Crystal record: Zn2In2O5 (R3m)

The starting structure is a calculated one from the Alexandria database (agm005567638).

Structure relaxed by HSE06 in our DFT code. Also run on that structure: SCAN+rVV10 (VASP). Relaxed separately: r2SCAN (our DFT code) and the machine-learned potential MACE-MPA-0.

Computing times, on virtual CPUs of a shared AMD EPYC server
Method | k-points | One run
HSE06 (our DFT code) | 8×8×8 | 94 s on 8 CPUs
HSE06 (VASP) | 5×5×5 | not given
r2SCAN (our DFT code) | 8×8×8 | 77 s on 1 CPU
mBJ (VASP) | 8×8×8 | not given
SCAN+rVV10 (VASP) | 8×8×8 | not given
sX-LDA (VASP) | 4×4×4 | not given
MACE-MPA-0 | n/a | under 1 s on 1 CPU
One run is the wall time to compute the 9-atom cell from scratch, at fixed geometry with those k-points, plus any analysis of its bands, orbitals and charges, which differs between methods. Semilocal runs correct the energies, forces and stresses of HSE06 (VASP) for a coarse k-mesh, and a single run's time leaves them out.

SCAN+rVV10 is the meta-GGA SCAN with nonlocal correlation for dispersion forces. SCAN+rVV10 typically makes a semiconductor's gap 0.8 eV too narrow.

data_Zn2In2O5
_symmetry_space_group_name_H-M 'R3m'
_symmetry_Int_Tables_number 160
_cell_length_a 3.429
_cell_length_b 3.429
_cell_length_c 34.237
_cell_angle_alpha 90
_cell_angle_beta 90
_cell_angle_gamma 120
loop_
_atom_site_label
_atom_site_fract_x
_atom_site_fract_y
_atom_site_fract_z
O1 0 0 0.9194
O2 0 0 0.7831
O3 0 0 0.65
O4 0 0 0.5228
O5 0 0 0.0571
Zn1 0 0 0.9998
Zn2 0 0 0.8404
In1 0 0 0.5866
In2 0 0 0.4204

Zn has 4 O at 1.96 to 2.06 Å.

Property | Method and value
Band gap (eV) | HSE06 gives 2.47, r2SCAN gives 1.31, SCAN+rVV10 gives 1.21
Formation energy (eV/atom) | HSE06 gives −1.507, r2SCAN gives −1.660, MACE-MPA-0 gives −1.591
Volume per atom (Å³) | HSE06 gives 12.91, r2SCAN gives 12.89, MACE-MPA-0 gives 13.50
Bulk modulus (GPa) | MACE-MPA-0 gives 134
Harmonic-mean electron mass (m_e) | r2SCAN gives 0.190, SCAN+rVV10 gives 0.180
Harmonic-mean hole mass (m_e) | r2SCAN gives 1.93, SCAN+rVV10 gives 1.99

In HSE06 the gap is direct; the valence edge is mainly O p and Zn d; the conduction edge is mainly In s, O s and Zn s.

At 0 K, PBEsol in our DFT code finds no imaginary vibration at the zone centre.